Relaxed structures: Sn2HfGeN4

In Sn2HfGeN4, every N atom was replaced by P, As or Sb. Each began in the structure of Sn2HfGeN4, and the atoms and the lattice relaxed within its symmetry.

Sn2HfGeN4 (Cm), relaxed in LDA (SIESTA):
{"group": "Cm", "cell": {"a": 9.38, "b": 5.77, "c": 5.272, "beta": 123.01}, "sites": [["Ge", "2a", 0.3826, 0, 0.8878], ["Hf", "2a", 0.1154, 0.5, 0.6171], ["N", "2a", 0.108, 0.5, 0.2278], ["N", "2a", 0.3783, 0, 0.5357], ["N", "4b", 0.2553, 0.2394, 0.9184], ["Sn", "2a", 0.1354, 0, 0.0925], ["Sn", "2a", 0.3698, 0.5, 0.3022]]}

Sn2HfGeP4 (Cm), unstable to distortion according to a learned potential, relaxed in LDA (SIESTA):
{"group": "Cm", "cell": {"a": 10.852, "b": 6.9, "c": 6.385, "beta": 124.53}, "sites": [["Ge", "2a", 0.3899, 0, 0.8976], ["Hf", "2a", 0.1146, 0.5, 0.6149], ["P", "2a", 0.136, 0.5, 0.2534], ["P", "2a", 0.3653, 0, 0.517], ["P", "4b", 0.2439, 0.2344, 0.9275], ["Sn", "2a", 0.1127, 0, 0.0776], ["Sn", "2a", 0.3938, 0.5, 0.2846]]}

Sn2HfGeAs4 (Cm), unstable to distortion according to a learned potential, relaxed in LDA (SIESTA):
{"group": "Cm", "cell": {"a": 11.13, "b": 7.176, "c": 6.641, "beta": 124.63}, "sites": [["As", "2a", 0.1418, 0.5, 0.2622], ["As", "2a", 0.3646, 0, 0.5149], ["As", "4b", 0.2399, 0.2343, 0.9252], ["Ge", "2a", 0.3912, 0, 0.8999], ["Hf", "2a", 0.1156, 0.5, 0.6154], ["Sn", "2a", 0.1097, 0, 0.0787], ["Sn", "2a", 0.3973, 0.5, 0.2785]]}
